Relaxed structures: Ga2PSb

One point defect at a time was put into Ga2PSb: Sb vacancy (site 1 of 2); Ga-on-Sb antisite (site 1 of 2); Li interstitial. The perfect cell has 32 atoms. Its lattice was held, and the atoms relaxed.

Ga2PSb (R3m), relaxed in PBE (VASP):
{"group": "R3m", "cell": {"a": 4.151, "c": 40.719}, "sites": [["Ga", "3a", 0, 0, 0.0076], ["Ga", "3a", 0, 0, 0.2496], ["Ga", "3a", 0, 0, 0.4922], ["Ga", "3a", 0, 0, 0.75], ["P", "3a", 0, 0, 0.4339], ["P", "3a", 0, 0, 0.691], ["Sb", "3a", 0, 0, 0.1843], ["Sb", "3a", 0, 0, 0.9413]]}

A neutral Sb vacancy (site 1 of 2) in Ga2PSb (R3m), 32-atom cell, relaxed in PBE (VASP):
{"group": "R3m", "cell": {"a": 8.302, "c": 40.719}, "sites": [["Ga", "3a", 0, 0, 0.007], ["Ga", "3a", 0, 0, 0.2252], ["Ga", "3a", 0, 0, 0.4928], ["Ga", "3a", 0, 0, 0.75], ["Ga", "9b", 0.0002, 0.5001, 0.7505], ["Ga", "9b", 0.0034, 0.5017, 0.0062], ["Ga", "9b", 0.0132, 0.5066, 0.2533], ["Ga", "9b", 0.1669, 0.3338, 0.828], ["P", "3a", 0, 0, 0.4346], ["P", "3a", 0, 0, 0.6897], ["P", "9b", 0.0003, 0.5002, 0.6916], ["P", "9b", 0.1678, 0.3356, 0.7691], ["Sb", "3a", 0, 0, 0.941], ["Sb", "9b", 0.0049, 0.5024, 0.1871], ["Sb", "9b", 0.0363, 0.5181, 0.9394]]}

A neutral Ga-on-Sb antisite (site 1 of 2) in Ga2PSb (R3m), 32-atom cell, relaxed in PBE (VASP):
{"group": "R3m", "cell": {"a": 8.302, "c": 40.719}, "sites": [["Ga", "3a", 0, 0, 0.0073], ["Ga", "3a", 0, 0, 0.1864], ["Ga", "3a", 0, 0, 0.246], ["Ga", "3a", 0, 0, 0.4932], ["Ga", "3a", 0, 0, 0.7502], ["Ga", "9b", 0.003, 0.5015, 0.2495], ["Ga", "9b", 0.1667, 0.3334, 0.0832], ["Ga", "9b", 0.1672, 0.3343, 0.3407], ["Ga", "9b", 0.1775, 0.3551, 0.8256], ["P", "3a", 0, 0, 0.4345], ["P", "3a", 0, 0, 0.6915], ["P", "9b", 0.1668, 0.3336, 0.7674], ["P", "9b", 0.1669, 0.3337, 0.0245], ["Sb", "3a", 0, 0, 0.9411], ["Sb", "9b", 0.0054, 0.5027, 0.9415], ["Sb", "9b", 0.1689, 0.3378, 0.5175]]}

A neutral Li interstitial in Ga2PSb (R3m), 32-atom cell, relaxed in PBE (VASP):
{"group": "R3m", "cell": {"a": 8.302, "c": 40.719}, "sites": [["Ga", "3a", 0, 0, 0.0073], ["Ga", "3a", 0, 0, 0.248], ["Ga", "3a", 0, 0, 0.4923], ["Ga", "3a", 0, 0, 0.7519], ["Ga", "9b", 0.0011, 0.5006, 0.4922], ["Ga", "9b", 0.1675, 0.3349, 0.0835], ["Ga", "9b", 0.1685, 0.3369, 0.5824], ["Ga", "9b", 0.1721, 0.3442, 0.3415], ["Li", "3a", 0, 0, 0.3156], ["P", "3a", 0, 0, 0.434], ["P", "3a", 0, 0, 0.6928], ["P", "9b", 0.1671, 0.3342, 0.7671], ["P", "9b", 0.1673, 0.3346, 0.0244], ["Sb", "3a", 0, 0, 0.1832], ["Sb", "3a", 0, 0, 0.9415], ["Sb", "9b", 0.0002, 0.5001, 0.1838], ["Sb", "9b", 0.1683, 0.3365, 0.2743]]}
